Relaxed structures: WMo7N8

The amount of O in WMo7N8 was varied, by putting it in place of one N atom (site 4 of 4) in cells of 32 and 16 atoms. In each cell the atoms and the lattice relaxed.

WMo7N8 (P2/m), relaxed in PBE (VASP):
{"group": "P2/m", "cell": {"a": 4.957, "b": 2.857, "c": 11.439, "beta": 90.0}, "sites": [["Mo", "1a", 0, 0, 0], ["Mo", "1c", 0, 0, 0.5], ["Mo", "1h", 0.5, 0.5, 0.5], ["Mo", "2m", 0.0001, 0, 0.2504], ["Mo", "2n", 0.4989, 0.5, 0.251], ["N", "2m", 0.3332, 0, 0.6288], ["N", "2m", 0.3356, 0, 0.8711], ["N", "2n", 0.1661, 0.5, 0.371], ["N", "2n", 0.1686, 0.5, 0.1292], ["W", "1e", 0.5, 0.5, 0]]}

WMo7N8 (P2/m), relaxed in r2SCAN (VASP):
{"group": "P2/m", "cell": {"a": 4.937, "b": 2.845, "c": 11.438, "beta": 90.0}, "sites": [["Mo", "1a", 0, 0, 0], ["Mo", "1c", 0, 0, 0.5], ["Mo", "1h", 0.5, 0.5, 0.5], ["Mo", "2m", 0.0001, 0, 0.7497], ["Mo", "2n", 0.4989, 0.5, 0.7491], ["N", "2m", 0.3333, 0, 0.3705], ["N", "2m", 0.3357, 0, 0.1294], ["N", "2n", 0.1661, 0.5, 0.6297], ["N", "2n", 0.1686, 0.5, 0.8702], ["W", "1e", 0.5, 0.5, 0]]}

O substituting for N (site 4 of 4) in WMo7N8 (P2/m), 6.25% O, relaxed in PBE (VASP):
32
Lattice="0 -5.7215 0 4.9556 -2.8607 0.0009 0.002 2.8607 11.4747" pbc="T T T"
W 2.476 -1.43 0.008
N 3.295 -5.714 1.485
O 0.843 -4.291 1.478
N 3.295 -2.868 1.485
N 0.827 -1.43 1.489
Mo 4.945 -5.695 2.898
Mo 2.506 -4.291 2.912
Mo 4.945 -2.887 2.898
Mo 2.473 -1.43 2.887
N 0.823 -4.291 4.237
N 3.31 -5.716 4.284
N 3.31 -2.867 4.284
N 0.823 -1.43 4.286
Mo 2.467 -4.291 5.741
Mo 0.004 -2.865 5.731
Mo 0.004 0.004 5.731
Mo 2.488 -1.43 5.754
N 4.13 -4.291 7.205
N 1.652 -2.862 7.214
N 4.135 -1.43 7.228
N 1.652 0.001 7.214
Mo 4.956 -5.713 8.588
Mo 2.484 -4.291 8.593
Mo 4.956 -2.869 8.588
Mo 2.476 -1.43 8.588
N 4.122 -4.291 9.989
N 1.661 -2.859 9.998
N 4.123 -1.43 10.012
N 1.661 -0.002 9.998
Mo 4.93 -2.823 11.423
W 2.533 -1.43 11.436
Mo 4.93 -0.038 11.423

O substituting for N (site 4 of 4) in WMo7N8 (P2/m), 12.5% O, relaxed in PBE (VASP):
16
Lattice="0 -2.857 0 -4.9548 0 -0.0021 -0.0047 0 -11.5428" pbc="T T T"
O -4.12 -1.428 -10.037
N -1.661 0 -10.05
Mo -2.45 -1.428 -8.604
Mo -0.037 0 -8.597
N -4.135 -1.428 -7.249
N -1.644 0 -7.212
Mo -2.494 -1.428 -5.752
Mo -4.944 0 -5.781
N -0.83 -1.428 -4.287
N -3.308 0 -4.289
Mo -2.484 -1.428 -2.909
Mo -0.005 0 -2.923
N -0.84 -1.428 -1.48
N -3.299 0 -1.495
Mo -0.04 0 -0.11
W -2.425 -1.428 -0.039

O substituting for N (site 4 of 4) in WMo7N8 (P2/m), 12.5% O, relaxed in r2SCAN (VASP):
16
Lattice="0 -2.8448 0 -4.9319 0 0 0.0001 0 -11.5372" pbc="T T T"
O -4.103 -1.422 -10.022
N -1.651 0 -10.039
Mo -2.441 -1.422 -8.607
Mo -0.037 0 -8.594
N -4.116 -1.422 -7.251
N -1.638 0 -7.22
Mo -2.483 -1.422 -5.751
Mo -4.919 0 -5.774
N -0.823 -1.422 -4.275
N -3.29 0 -4.279
Mo -2.468 -1.422 -2.907
Mo 0 0 -2.915
N -0.831 -1.422 -1.485
N -3.278 0 -1.502
Mo -0.034 0 -0.099
W -2.41 -1.422 -0.042
